Relaxed structures: VNi2Ge

The outermost plane of Ni on both faces of a (010) film of VNi2Ge was replaced by Co, Pd or Pt. The film has 16 atoms in its cell. They relaxed, at the in-plane lattice that an earlier step gave it.

A (010) film of VNi2Ge, about 8 Å thick (on the ordered crystal's own axes), relaxed in PBEsol:
16
Lattice="5.191 0.0004 0 -1.3899 4.8349 0 0 0 18.6833" pbc="T T F"
Ge 3.815 0.43 6.285
Ni 1.297 0.606 6.445
V 3.848 2.952 6.654
Ni 1.254 3.136 6.709
V 0.022 1.657 8.231
Ni 2.585 1.705 8.418
Ni 2.632 4.149 8.397
Ge 0.019 4.188 8.421
Ge 3.782 0.647 10.262
Ni 1.169 0.686 10.286
Ni 1.216 3.13 10.265
V 3.779 3.178 10.452
Ni 2.547 1.699 11.975
V -0.047 1.884 12.029
Ni 2.504 4.23 12.239
Ge -0.014 4.406 12.399

A (010) film of VNi2Ge, about 8 Å thick (on the ordered crystal's own axes), with Co for the outermost Ni, relaxed in PBEsol:
16
Lattice="5.191 0.0004 0 -1.3899 4.8349 0 0 0 19.1144" pbc="T T F"
Ge 3.734 0.47 6.502
Co 1.159 0.585 6.717
V 3.837 3.019 6.839
Ni 1.262 3.159 6.903
V 0.067 1.59 8.398
Ni 2.615 1.698 8.589
Ni 2.6 4.136 8.629
Ge 0.025 4.134 8.657
Ni 1.201 0.7 10.485
Ge 3.776 0.701 10.458
Ni 1.186 3.138 10.525
V 3.734 3.246 10.716
Ni 2.539 1.677 12.211
V -0.036 1.816 12.276
Co 2.642 4.251 12.398
Ge 0.067 4.365 12.613

A (010) film of VNi2Ge, about 8 Å thick (on the ordered crystal's own axes), with Pd for the outermost Ni, relaxed in PBEsol:
16
Lattice="5.191 0.0004 0 -1.3899 4.8349 0 0 0 19.1144" pbc="T T F"
Ge 3.875 0.4 6.46
Pd 1.314 0.608 6.461
V 3.846 2.912 6.879
Ni 1.271 3.147 6.934
V 0.005 1.686 8.486
Ge 0.024 4.205 8.623
Ni 2.635 4.177 8.606
Ni 2.578 1.726 8.663
Ge 3.777 0.631 10.492
Ni 1.166 0.658 10.508
Ni 1.223 3.109 10.452
V 3.796 3.15 10.629
Ni 2.53 1.688 12.18
V -0.045 1.924 12.235
Pd 2.487 4.227 12.654
Ge -0.074 4.435 12.655

A (010) film of VNi2Ge, about 8 Å thick (on the ordered crystal's own axes), with Pt for the outermost Ni, relaxed in PBEsol:
16
Lattice="5.191 0.0004 0 -1.3899 4.8349 0 0 0 19.1144" pbc="T T F"
Ge 3.885 0.407 6.441
Pt 1.324 0.605 6.511
V 3.877 2.942 6.851
Ni 1.287 3.166 6.88
V 0.027 1.665 8.444
Ni 2.624 4.177 8.61
Ni 2.593 1.756 8.658
Ge 0.034 4.159 8.657
Ni 1.177 0.659 10.504
Ge 3.767 0.676 10.457
Ni 1.208 3.079 10.456
V 3.774 3.17 10.67
Ni 2.514 1.669 12.234
V -0.076 1.894 12.263
Pt 2.477 4.23 12.603
Ge -0.084 4.429 12.673
